Relaxed structures: MnCoSi

In MnCoSi, a fraction x of the Si atoms was replaced by Ge. Every composition used one cell of 12 atoms with 4 of these sites, and the atoms and the lattice relaxed.

Mn4Co4Si3Ge (Pm), spin-polarized, relaxed in r2SCAN (VASP):
{"group": "Pm", "cell": {"a": 5.812, "b": 3.729, "c": 6.789, "beta": 90.27}, "sites": [["Co", "1a", 0.3392, 0, 0.0585], ["Co", "1a", 0.8453, 0, 0.435], ["Co", "1b", 0.1693, 0.5, 0.5577], ["Co", "1b", 0.6597, 0.5, 0.9482], ["Ge", "1b", 0.772, 0.5, 0.6209], ["Mn", "1a", 0.4746, 0, 0.6886], ["Mn", "1a", 0.9864, 0, 0.8166], ["Mn", "1b", 0.0158, 0.5, 0.1871], ["Mn", "1b", 0.5126, 0.5, 0.3077], ["Si", "1a", 0.2251, 0, 0.3767], ["Si", "1a", 0.7237, 0, 0.1219], ["Si", "1b", 0.2764, 0.5, 0.8811]]}

Mn4Co4Si3Ge (Pm), spin-polarized, relaxed in PBEsol (VASP):
{"group": "Pm", "cell": {"a": 5.647, "b": 3.626, "c": 6.838, "beta": 90.39}, "sites": [["Co", "1a", 0.3445, 0, 0.0594], ["Co", "1a", 0.8484, 0, 0.4354], ["Co", "1b", 0.1642, 0.5, 0.5576], ["Co", "1b", 0.6538, 0.5, 0.9471], ["Ge", "1b", 0.7596, 0.5, 0.6245], ["Mn", "1a", 0.4608, 0, 0.6872], ["Mn", "1a", 0.9728, 0, 0.821], ["Mn", "1b", 0.0306, 0.5, 0.1831], ["Mn", "1b", 0.5276, 0.5, 0.3094], ["Si", "1a", 0.2378, 0, 0.3736], ["Si", "1a", 0.7383, 0, 0.1235], ["Si", "1b", 0.2617, 0.5, 0.8781]]}

Mn2Co2SiGe (Pmn21), spin-polarized, relaxed in PBEsol (VASP):
{"group": "Pmn2_1", "cell": {"a": 3.657, "b": 5.681, "c": 6.881}, "sites": [["Co", "2a", 0, 0.4134, 0.059], ["Co", "2a", 0, 0.8983, 0.441], ["Ge", "2a", 0, 0.008, 0.1227], ["Mn", "2a", 0, 0.2887, 0.6874], ["Mn", "2a", 0, 0.7737, 0.8127], ["Si", "2a", 0, 0.511, 0.3771]]}

Mn4Co4SiGe3 (Pm), spin-polarized, relaxed in PBEsol (VASP):
{"group": "Pm", "cell": {"a": 5.689, "b": 3.688, "c": 6.943, "beta": 90.34}, "sites": [["Co", "1a", 0.3367, 0, 0.0534], ["Co", "1a", 0.8422, 0, 0.4411], ["Co", "1b", 0.1596, 0.5, 0.5658], ["Co", "1b", 0.6493, 0.5, 0.9403], ["Ge", "1a", 0.2434, 0, 0.3782], ["Ge", "1a", 0.7427, 0, 0.1197], ["Ge", "1b", 0.7565, 0.5, 0.6236], ["Mn", "1a", 0.4637, 0, 0.6947], ["Mn", "1a", 0.9758, 0, 0.8119], ["Mn", "1b", 0.0362, 0.5, 0.1836], ["Mn", "1b", 0.5335, 0.5, 0.3094], ["Si", "1b", 0.2605, 0.5, 0.8783]]}

MnCoGe (Pnma), spin-polarized, relaxed in r2SCAN (VASP):
{"group": "Pnma", "cell": {"a": 5.91, "b": 3.825, "c": 6.893}, "sites": [["Co", "4c", 0.1609, 0.25, 0.442], ["Ge", "4c", 0.2287, 0.75, 0.6185], ["Mn", "4c", 0.0149, 0.25, 0.8069]]}
